Crystal record: Fe6AlSbN2 (Fm-3m)

Fe6AlSbN2 was built from Fe6AlAsN2 (I-42m; itself made from Mn3GeN by substitution) by replacing As by Sb.

Method
PBE: plane-wave DFT (VASP), gave the structure
PET-OMat-S: machine-learned potential, relaxed for itself

Computing times, on virtual CPUs of a shared Intel Xeon (Granite Rapids) server
Method | k-points | One run
PBE (VASP) | 8×8×8 | 2.8 min on 4 CPUs
PET-OMat-S | n/a | under 1 s on 1 CPU
One run is the wall time to compute the 10-atom cell from scratch, at fixed geometry with those k-points, plus any analysis of its bands, orbitals and charges, which differs between methods.

The density of states is a broadened average over interpolated bands, and can be 20% or more from the value at the Fermi level itself. Bulk Fe6AlSbN2 was computed with parallel spins. At its relaxed geometry under PBE, one antiparallel start ends about 40 meV per magnetic atom higher, and no other order was tried.

Structure
The crystal is cubic (Fm-3m). Its primitive cell in fractional coordinates:
a, b, c = 5.451, 5.451, 5.451 Å; α, β, γ = 120°, 120°, 90°
N 0.25 0.75 0.5
N 0.75 0.25 0.5
Al 0 0 0
Fe 0.5 0 0
Fe 0 0.5 0
Fe 0.5 0.5 0.5
Fe 0 0 0.5
Fe 0.5 0 0.5
Fe 0 0.5 0.5
Sb 0.5 0.5 0

Properties
Property | PBE | PET-OMat-S
Formation energy (eV/atom) | −0.084 | −0.119
Spin moment per atom (μB) | 1.08 | n/a
Volume per atom (Å³) | 11.45 | 10.86
Bulk modulus (GPa) | n/a | 98
Density of states at E_F (states/eV per atom) | 0.98 | n/a

It has no band gap in PBE, and the states at the Fermi level are mainly Fe d. PBEsol in our DFT code has no result, as its electronic state failed the program's own checks.

Stability
At 0 K, PET-OMat-S finds no imaginary vibration in a supercell of 80 atoms.